LaNbSe4 (P2/c)

LaNbSe4 was modelled from LaNbO4 (P2/c) by replacing O by Se.

How was it computed?
The geometry is from r2SCAN (our DFT code, 500 eV cutoff) under symmetry constraints. Single-point runs followed with the hybrid HSE06 (our DFT code). Values from PBEsol (our DFT code) follow a separate relaxation.

Computing times, on virtual CPUs of a shared AMD EPYC server
Method | k-points | One run
r2SCAN (our DFT code) | 4×4×4 | 95 s on 1 CPU
PBEsol (our DFT code) | 4×4×4 | 61 s on 1 CPU
r2SCAN+D3(BJ) (our DFT code) | 4×4×4 | 62 s on 1 CPU
TASK (VASP) | 4×4×4 | not given
HSE06 (our DFT code) | 2×2×2 | 75 s on 1 CPU
M06-SX (VASP) | 2×2×2 | not given
One run is the wall time to compute the 12-atom cell from scratch, at fixed geometry with those k-points, plus any analysis of its bands, orbitals and charges, which differs between methods.

Where are the atoms?
data_LaNbSe4
_symmetry_space_group_name_H-M 'P2/c'
_symmetry_Int_Tables_number 13
_cell_length_a 6.744
_cell_length_b 7.074
_cell_length_c 7.005
_cell_angle_alpha 90
_cell_angle_beta 104.22
_cell_angle_gamma 90
loop_
_atom_site_label
_atom_site_fract_x
_atom_site_fract_y
_atom_site_fract_z
Se1 0.2393 0.087 0.1349
Se2 0.7265 0.4279 0.0055
Nb1 0.5 0.3284 0.25
La1 0 0.7486 0.25

La has 8 Se at 3.01 to 3.15 Å; Nb has 6 Se at 2.44 to 2.68 Å.

What does the calculation predict?
Property | r2SCAN | HSE06 | PBEsol
Band gap (eV) | 0.75 | 1.12 | 0.43
Formation energy (eV/atom) | −1.415 | n/a | −1.186
Volume per atom (Å³) | 27.00 | n/a | 25.83
Bulk modulus (GPa) | n/a | n/a | 60
Harmonic-mean electron mass (m_e) | 1.107 | n/a | 1.059
Shear modulus (GPa) | n/a | n/a | 18

In r2SCAN the gap is indirect; the valence edge is mainly Se p; the conduction edge is mainly Nb d. The hybrid M06-SX in the program VASP disagrees on the band gap, giving 1.41 eV.

What is known of its stability?
At 0 K, r2SCAN finds no imaginary vibration at the zone centre.